Computed properties of RuAgGa2 (Fm-3m)

This crystal was derived from RuAgAl2 (Fm-3m; itself made from RuNiAl2 by substitution) by replacing Al by Ga.

We optimised the atoms and lattice with plane-wave PBEsol in Quantum ESPRESSO, keeping the symmetry. For comparison we relaxed it with the machine-learned potential PET-OMAD-S and LDA (VASP).

Computing times, on virtual CPUs of a shared Intel Xeon server
Method | k-points | One run
PBEsol (Quantum ESPRESSO) | 10×10×10 | 2.1 min on 1 CPU
LDA (VASP) | 10×10×10 | not given
MS2 (GPAW) | 10×10×10 | not given
PET-OMAD-S | n/a | under 1 s on 1 CPU
One run is the wall time to compute the 4-atom cell from scratch, at fixed geometry with those k-points, plus any analysis of its bands, orbitals and charges, which differs between methods.

The thermal expansion is from quasi-harmonic theory to first order, for the perfect crystal. Against 85 measured crystals, PBEsol's mean coefficient was typically 8% off in insulators and 12% in metals, mostly too low, and one time in ten a quarter off or more. The phonons were computed in supercells, with k-meshes of their own and a smearing of 0.3 eV. The heat capacity is that of harmonic phonons and any free electrons at the static lattice, with the work of expansion. Against 97 measured crystals, PBEsol's heat capacity was typically 1.5% off, and one time in ten 5% or more.

The crystal is cubic, Fm-3m (No. 225), with a = 6.155 Å. Its sites are Ga 8c (1/4, 1/4, 1/4); Ru 4b (0, 0, 1/2); Ag 4a (0, 0, 0).

Property | PBEsol | PET-OMAD-S | LDA
Formation energy (eV/atom) | −0.045 | −0.039 | n/a
Volume per atom (Å³) | 14.57 | 14.50 | 14.21
Mean linear thermal expansion coefficient at 300 K (10⁻⁶/K) | 16.9 | n/a | 15.9
Heat capacity at constant pressure at 300 K (J/(K·mol of atoms)) | 25.5 | n/a | 25.4

It has no band gap in PBEsol.

At 0 K, PBEsol finds no imaginary vibration at the zone centre, though PET-OMAD-S finds almost no stiffness against one strain.